Crystal record: KLiSeO4 (Imm2)

This crystal was modelled from CsLiSeO4 (F-43m) by replacing Cs by K, then rearranging the Li and Se atoms into a pattern of space group Imm2.

r2SCAN: meta-GGA DFT (our DFT code), gave the structure
MACE-MPA-0: machine-learned potential, relaxed for itself

Computing times, on virtual CPUs of a shared AMD EPYC server
Method | k-points | One run
r2SCAN (our DFT code) | 6×6×6 | 3.6 min on 2 CPUs
r2SCAN (VASP) | 6×6×6 | not given
r2SCAN (our DFT code, second run) | 6×6×6 | 1.9 min on 2 CPUs
HSE06 (our DFT code) | 6×6×6 | 2.5 min on 16 CPUs
MACE-MPA-0 | n/a | under 1 s on 1 CPU
One run is the wall time to compute the 21-atom cell from scratch, at fixed geometry with those k-points, plus any analysis of its bands, orbitals and charges, which differs between methods.

An atom moved by 0.8 Å as the cell relaxed, so its bonds may not be those that it was built with. The cell's proportions changed by 25% as it relaxed. A machine-learned potential finds that this structure, once disturbed, distorts and gains at least 81 meV per atom. The density of states is a broadened average over interpolated bands, and can be 20% or more from the value at the Fermi level itself. A review of the runs doubts the band gap, formation energy and density of states from r2SCAN (our DFT code), r2SCAN (our DFT code, second run) and HSE06 (our DFT code), as a missing or small moment may come from starting with too little spin, or none.

Orthorhombic, Imm2 (No. 44), with a = 5.295 Å, b = 5.730 Å, c = 28.438 Å
Li 2b (0, 1/2, 0.4138), 2a (0, 0, 0.8237), 2a (0, 0, 0.1738)
Se 2b (0, 1/2, 0.1005), 2b (1/2, 0, 0.2530), 2a (0, 0, 0.4825)
O 4d (0, 0.266, 0.7861), 4d (0, 0.228, 0.4468), 4d (0, 0.273, 0.1364), 4c (0.135, 0, 0.8835), 4c (0.256, 0, 0.5143), 4c (0.254, 0, 0.2189)
K 2a (0, 0, 0.3599), 2a (0, 0, 0.9750), 2a (0, 0, 0.6955)

Property | r2SCAN | MACE-MPA-0
Formation energy (eV/atom) | −1.241 | −1.307
Volume per atom (Å³) | 20.54 | 21.55
Density of states within 0.4 eV of E_F (states/eV per atom) | 0.29 | n/a

It has no band gap in r2SCAN, and the states at the Fermi level are mainly O p and Se p. It has none in HSE06 either.

At 0 K, MACE-MPA-0 finds it unstable, with imaginary vibration at the zone centre (down to 149i cm⁻¹). In r2SCAN another ordering, of space group Imm2, lies 252 meV/atom lower.